Monoclinic WReS4 from first principles

The starting structure is that of WTe2 (Pmn2_1), with half of the W replaced by Re and Te replaced by S in one ordered arrangement.

We optimised the atoms and lattice with plane-wave r2SCAN+D3(BJ) in VASP, keeping the symmetry.

Computing times, on virtual CPUs of a shared Intel Xeon server
Method | k-points | One run
r2SCAN+D3(BJ) (VASP) | 6×10×3 | not given
r2SCAN+D3(BJ) (GPAW) | 6×10×3 | 4.7 min on 8 CPUs
LAK (VASP) | 6×10×3 | not given
One run is the wall time to compute the 12-atom cell from scratch, at fixed geometry with those k-points, plus any analysis of its bands, orbitals and charges, which differs between methods.

A machine-learned potential finds that this structure, once disturbed, distorts and gains at least 36 meV per atom. The formation energy's elemental references include the S8 molecule. The density of states is a broadened average over interpolated bands, and can be 20% or more from the value at the Fermi level itself. The k-mesh alone can make changes of about 3% in the density of states, so its trend here is hardly resolved.

Formation energy (eV/atom): r2SCAN+D3(BJ) gives −0.706
Volume per atom (Å³): r2SCAN+D3(BJ) gives 18.31
Density of states within 0.4 eV of E_F (states/eV per atom): r2SCAN+D3(BJ) gives 0.29

It has no band gap in r2SCAN+D3(BJ), and the states at the Fermi level are mainly Re d, S p and W d. Local-orbital LDA in the program SIESTA disagrees on the formation energy, giving −0.902 eV/atom.

The crystal is monoclinic (P21/m). Its primitive cell in fractional coordinates:
a, b, c = 5.679, 3.178, 12.259 Å; α, β, γ = 90°, 83.19°, 90°
S 0.8546 0.5 0.9025
S 0.1974 0 0.399
S 0.6994 0.5 0.3655
S 0.3616 0 0.8693
S 0.8006 0 0.6496
S 0.1384 0.5 0.1458
S 0.6454 0 0.1126
S 0.3026 0.5 0.6161
W 0.9465 0.5 0.5128
W 0.5535 0 0.5023
Re 0.0493 0 0.0106
Re 0.4507 0.5 0.0045